Cubic MnRuRhGe from first principles

The starting structure is a calculated one from the Alexandria database (agm001284809).

Method
We optimised the atoms and lattice with plane-wave PBEsol in VASP, keeping the symmetry. We then ran rMS-RPBEl (VASP) on the result. For comparison we relaxed it with the machine-learned potential MACE-MPA-0.

Computing times, on virtual CPUs of a shared Intel Xeon server
Method | k-points | One run
PBEsol (VASP) | 10×10×10 | not given
rMS-RPBEl (VASP) | 10×10×10 | not given
r2SCAN (GPAW) | 10×10×10 | 2.1 min on 6 CPUs
MACE-MPA-0 | n/a | under 1 s on 1 CPU
PBEsol+DMFT (w2dynamics) | 16×16×16 | not given
One run is the wall time to compute the 4-atom cell from scratch, at fixed geometry with those k-points, plus any analysis of its bands, orbitals and charges, which differs between methods. DMFT's k-points and times are for primitive cells, which can have fewer atoms, and one run covers its bands and all the iterations of its loop.

The formation energy's elemental references include antiferromagnetic fcc Mn. The orbital moments come from the runs for the magnetic anisotropy, which add spin-orbit coupling to each method's collinear density on a finer k-mesh than the one listed (in the first method, 13×13×13), with the spins along a cube axis. The element is Mn. Such a moment is a mean over its atoms, is positive along an atom's spin, and counts only what lies near the atom, in a way that differs between programs. In tests, PBEsol's were about right for Ni, but 25 to 40% below the measured ones for Fe and Co. rMS-RPBEl is a regularised meta-GGA “made simple”, meant for molecules on metals. The density of states is a broadened average over interpolated bands, and can be 20% or more from the value at the Fermi level itself. Bulk MnRuRhGe was computed with parallel spins. At its relaxed geometry under PBEsol, one antiparallel start ends within 15 meV per magnetic atom, so the true order is left open.

Properties
Property | PBEsol | MACE-MPA-0 | rMS-RPBEl
Formation energy (eV/atom) | −0.323 | −0.371 | n/a
Spin moment per atom (μB) | 1.00 | n/a | 1.01
Volume per atom (Å³) | 13.24 | 13.87 | n/a
Orbital moment of the most magnetic element (μB) | 0.032 | n/a | n/a
Bulk modulus (GPa) | 238 | 233 | n/a
Density of states at E_F (states/eV per atom) | 0.59 | n/a | 0.57

It has no band gap in PBEsol, and the states at the Fermi level are mainly Ru d, Mn d and Rh d. Dynamical mean-field theory (PBEsol+DMFT in w2dynamics; U = 6 eV and J = 0.76 eV on Mn d; U = 4.5 eV and J = 0.67 eV on Rh d; U = 4.7 eV and J = 0.62 eV on Ru d) describes the paramagnet at 600 K. Such results depend on U and J. The paramagnet is a bad metal, in which d electrons of Mn scatter too strongly to form quasiparticles, so it has no mass enhancement. It has unscreened d moments of up to 3.7 μB.

Stability
At 0 K, PBEsol finds no imaginary vibration at the zone centre.

Structure
Cubic, F-43m (No. 216), with a = 5.962 Å
Mn 4a (0, 0, 0)
Ge 4b (0, 0, 1/2)
Ru 4c (1/4, 1/4, 1/4)
Rh 4d (1/4, 1/4, 3/4)